Crystal record: SrRh2Ga2 (I4/mmm)

The starting structure is a calculated one from the Alexandria database (agm002922116).

r2SCAN: meta-GGA DFT (our DFT code), gave the structure
HSE06: hybrid DFT (our DFT code), at the r2SCAN geometry
PBEsol: plane-wave DFT (our DFT code), relaxed for itself
HISS+SOC: hybrid DFT (our DFT code), at the r2SCAN geometry

Computing times, on virtual CPUs of a shared Intel Xeon server
Method | k-points | One run
r2SCAN (our DFT code) | 9×9×9 | 61 s on 1 CPU
r2SCAN (VASP) | 9×9×9 | not given
PBEsol (our DFT code) | 9×9×9 | 57 s on 1 CPU
r2SCAN (our DFT code, second run) | 9×9×9 | 41 s on 1 CPU
HSE06 (our DFT code) | 9×9×9 | 57 s on 8 CPUs
HISS+SOC (our DFT code) | 9×9×9 | 4.4 min on 16 CPUs
PBEsol+DMFT (w2dynamics) | 8×8×8 | not given
One run is the wall time to compute the 5-atom cell from scratch, at fixed geometry with those k-points, plus any analysis of its bands, orbitals and charges, which differs between methods. DMFT's k-points and times are for primitive cells, which can have fewer atoms, and one run covers its bands and all the iterations of its loop.

HSE06 tends to make a metal's bands too wide and its moments too large, so a GGA is often nearer to measurement. HISS+SOC tends to make a metal's bands too wide and its moments too large, so a GGA is often nearer to measurement. HISS is a doubly range-separated hybrid on PBE, with exact exchange only at middle range. The density of states is a broadened average over interpolated bands, and can be 20% or more from the value at the Fermi level itself.

Property | Method and value
Formation energy (eV/atom) | r2SCAN gives −0.765, PBEsol gives −0.672
Volume per atom (Å³) | r2SCAN gives 19.24, PBEsol gives 18.78
Bulk modulus (GPa) | PBEsol gives 87
Density of states at E_F (states/eV per atom) | r2SCAN gives 0.29, HSE06 gives 0.22, PBEsol gives 0.37, HISS+SOC gives 0.21
Shear modulus (GPa) | PBEsol gives 41
Debye temperature from elasticity (K) | PBEsol gives 289
Highest phonon at Γ (cm⁻¹) | PBEsol gives 257

It has no band gap in r2SCAN. It has none in HSE06 or HISS+SOC either. Dynamical mean-field theory (PBEsol+DMFT in w2dynamics; U = 4.5 eV and J = 0.67 eV on Rh d) describes the paramagnet at 600 K. Such results depend on U and J. The paramagnet is a Fermi liquid. It has a mass enhancement of 1.0 and no large unscreened d moment.

A sample of this composition has been made, with a cell that fits Fddd (Seidel et al., 2015).

At 0 K, PBEsol finds no imaginary vibration at the zone centre.

The crystal is tetragonal (I4/mmm). Its primitive cell in POSCAR format:
SrRh2Ga2
1.0
-4.3653 0 0
0 4.3653 0
2.1827 -2.1827 -5.048
Ga Sr Rh
2 1 2
Direct
0.6385 0.6385 0.277
0.3615 0.3615 0.723
0 0 0
0.75 0.25 0.5
0.25 0.75 0.5